Relaxed structures: HfZrS4

Sheets with different numbers of (100) layers were taken from layered HfZrS4, stacked as in the bulk. Indices refer to the conventional cell of the ordered crystal (C2/m). On the hexagonal axes of the simpler crystal in which Zr and Hf aren't told apart, (100) is of the type {0001}. Each sheet stands free in vacuum, and its atoms and in-plane lattice relaxed.

HfZrS4 (C2/m), relaxed in r2SCAN+D3(BJ) (our DFT code):
{"group": "C2/m", "cell": {"a": 13.317, "b": 3.651, "c": 12.643, "beta": 118.33}, "sites": [["Hf", "4i", 0.2498, 0.5, 0.6242], ["S", "4i", 0.1267, 0.5, 0.8968], ["S", "4i", 0.1272, 0, 0.1491], ["S", "4i", 0.1275, 0, 0.6449], ["S", "4i", 0.1279, 0.5, 0.3972], ["Zr", "4i", 0.2498, 0, 0.8741]]}

HfZrS4 (C2/m), relaxed in rVV10 (our DFT code):
{"group": "C2/m", "cell": {"a": 13.308, "b": 3.686, "c": 12.764, "beta": 118.64}, "sites": [["Hf", "4i", 0.2498, 0.5, 0.6244], ["S", "4i", 0.1247, 0.5, 0.8958], ["S", "4i", 0.1252, 0, 0.1478], ["S", "4i", 0.1254, 0, 0.6442], ["S", "4i", 0.1258, 0.5, 0.3962], ["Zr", "4i", 0.2498, 0, 0.8743]]}

HfZrS4 (C2/m), relaxed in HSE06+D3 (VASP):
{"group": "C2/m", "cell": {"a": 13.586, "b": 3.638, "c": 12.606, "beta": 117.65}, "sites": [["Hf", "4i", 0.2496, 0.5, 0.624], ["S", "4i", 0.1301, 0.5, 0.8985], ["S", "4i", 0.1307, 0, 0.6464], ["S", "4i", 0.1308, 0, 0.1509], ["S", "4i", 0.1314, 0.5, 0.3988], ["Zr", "4i", 0.2496, 0, 0.874]]}

A sheet of HfZrS4 (C2/m), 1 layer, relaxed in r2SCAN+D3(BJ) (our DFT code):
12
Lattice="12.6674 0 0 0 3.6597 0 0 0 15.9271" pbc="T T F"
S 5.306 0 6.521
S 11.584 0 6.531
S 2.105 1.83 6.517
S 8.45 1.83 6.535
Zr 3.176 0 7.955
Hf 9.49 0 7.971
Hf 6.343 1.83 7.957
Zr 12.656 1.83 7.972
S 1.061 0 9.41
S 7.383 0 9.392
S 4.249 1.83 9.396
S 10.527 1.83 9.406

A sheet of HfZrS4 (C2/m), 1 layer, relaxed in rVV10 (our DFT code):
12
Lattice="12.7723 0 0 0 3.6911 0 0 0 15.9271" pbc="T T F"
S 5.346 0 6.504
S 11.684 0 6.514
S 2.123 1.846 6.501
S 8.519 1.846 6.516
Zr 3.2 0 7.956
Hf 9.571 0 7.97
Hf 6.393 1.846 7.957
Zr 12.764 1.846 7.971
S 1.069 0 9.426
S 7.445 0 9.411
S 4.28 1.846 9.413
S 10.618 1.846 9.423

A sheet of HfZrS4 (C2/m), 1 layer, relaxed in HSE06+D3 (VASP):
12
Lattice="12.6236 0 0 0 3.643 0 0 0 15.9271" pbc="T T F"
S 5.288 0 6.522
S 11.542 0 6.532
S 2.097 1.821 6.517
S 8.42 1.821 6.536
Zr 3.166 0 7.954
Hf 9.456 0 7.971
Hf 6.322 1.821 7.956
Zr 12.612 1.821 7.973
S 1.058 0 9.41
S 7.358 0 9.391
S 4.236 1.821 9.395
S 10.49 1.821 9.405

A sheet of HfZrS4 (C2/m), 2 layers, relaxed in r2SCAN+D3(BJ) (our DFT code):
24
Lattice="12.6548 0 0 0 3.656 0 0 0 21.7669" pbc="T T F"
S 5.3 0 6.505
S 11.572 0 6.508
S 2.105 1.828 6.499
S 8.438 1.828 6.514
Zr 3.172 0 7.941
Hf 9.48 0 7.949
Hf 6.336 1.828 7.94
Zr 12.643 1.828 7.951
S 1.056 0 9.391
S 7.378 0 9.374
S 4.244 1.828 9.381
S 10.516 1.828 9.383
S 5.268 0 12.376
S 11.602 0 12.392
S 2.081 1.828 12.385
S 8.463 1.828 12.384
Zr 3.153 0 13.826
Hf 9.499 0 13.818
Zr 6.336 1.828 13.816
Hf 12.643 1.828 13.827
S 1.025 0 15.261
S 7.408 0 15.259
S 4.22 1.828 15.268
S 10.541 1.828 15.253

A sheet of HfZrS4 (C2/m), 2 layers, relaxed in rVV10 (our DFT code):
24
Lattice="12.7666 0 0 0 3.6894 0 0 0 21.7669" pbc="T T F"
S 5.343 0 6.495
S 11.678 0 6.498
S 2.124 1.845 6.489
S 8.513 1.845 6.504
Zr 3.197 0 7.947
Hf 6.39 1.845 7.948
Hf 9.566 0 7.956
Zr 12.757 1.845 7.956
S 1.065 0 9.415
S 7.443 0 9.402
S 4.276 1.845 9.407
S 10.614 1.845 9.409
S 5.316 0 12.352
S 11.704 0 12.365
S 2.104 1.845 12.36
S 8.533 1.845 12.358
Zr 3.184 0 13.82
Hf 9.581 0 13.811
Zr 6.39 1.845 13.811
Hf 12.758 1.845 13.819
S 1.038 0 15.271
S 7.47 0 15.269
S 4.257 1.845 15.278
S 10.635 1.845 15.263

A sheet of HfZrS4 (C2/m), 2 layers, relaxed in HSE06+D3 (VASP):
24
Lattice="12.6128 0 0 0 3.6395 0 0 0 21.7669" pbc="T T F"
S 5.283 0 6.439
S 11.532 0 6.444
S 2.096 1.82 6.433
S 8.411 1.82 6.45
Zr 3.162 0 7.873
Hf 9.448 0 7.884
Hf 6.316 1.82 7.873
Zr 12.6 1.82 7.886
S 1.054 0 9.323
S 7.353 0 9.305
S 4.232 1.82 9.311
S 10.481 1.82 9.316
S 5.25 0 12.444
S 11.564 0 12.462
S 2.072 1.82 12.455
S 8.436 1.82 12.451
Zr 3.141 0 13.894
Hf 9.469 0 13.883
Zr 6.316 1.82 13.881
Hf 12.601 1.82 13.894
S 1.021 0 15.327
S 7.385 0 15.323
S 4.207 1.82 15.334
S 10.506 1.82 15.317
